Relaxed structures: Fe4Co3Ni

In Fe4Co3Ni, a fraction x of the Ni atoms was replaced by Mn. Every composition used one cell of 16 atoms with 2 of these sites, and the atoms and the lattice relaxed.

Fe4Co3Ni (Pmmm), spin-polarized, relaxed in r2SCAN (VASP):
{"group": "Pmmm", "cell": {"a": 2.873, "b": 3.981, "c": 7.98}, "sites": [["Co", "1h", 0.5, 0.5, 0.5], ["Co", "2s", 0.5, 0, 0.2474], ["Fe", "1a", 0, 0, 0], ["Fe", "1c", 0, 0, 0.5], ["Fe", "2r", 0, 0.5, 0.2521], ["Ni", "1f", 0.5, 0.5, 0]]}

Fe8Co6MnNi (Fmmm), spin-polarized, relaxed in PBEsol (VASP):
{"group": "Fmmm", "cell": {"a": 5.613, "b": 7.923, "c": 15.849}, "sites": [["Co", "8i", 0, 0, 0.2501], ["Co", "16m", 0, 0.2489, 0.1246], ["Fe", "8e", 0.25, 0.25, 0], ["Fe", "8f", 0.25, 0.25, 0.25], ["Fe", "16n", 0.249, 0, 0.374], ["Mn", "4b", 0, 0, 0.5], ["Ni", "4a", 0, 0, 0]]}

Fe4Co3Mn (Pmmm), spin-polarized, relaxed in r2SCAN (VASP):
{"group": "Pmmm", "cell": {"a": 2.833, "b": 4.057, "c": 8.109}, "sites": [["Co", "1h", 0.5, 0.5, 0.5], ["Co", "2s", 0.5, 0, 0.2502], ["Fe", "1a", 0, 0, 0], ["Fe", "1c", 0, 0, 0.5], ["Fe", "2r", 0, 0.5, 0.258], ["Mn", "1f", 0.5, 0.5, 0]]}

Fe4Co3Mn (Pmmm), spin-polarized, relaxed in PBEsol (VASP):
{"group": "Pmmm", "cell": {"a": 2.777, "b": 3.973, "c": 7.943}, "sites": [["Co", "1h", 0.5, 0.5, 0.5], ["Co", "2s", 0.5, 0, 0.2511], ["Fe", "1a", 0, 0, 0], ["Fe", "1c", 0, 0, 0.5], ["Fe", "2r", 0, 0.5, 0.2496], ["Mn", "1f", 0.5, 0.5, 0]]}
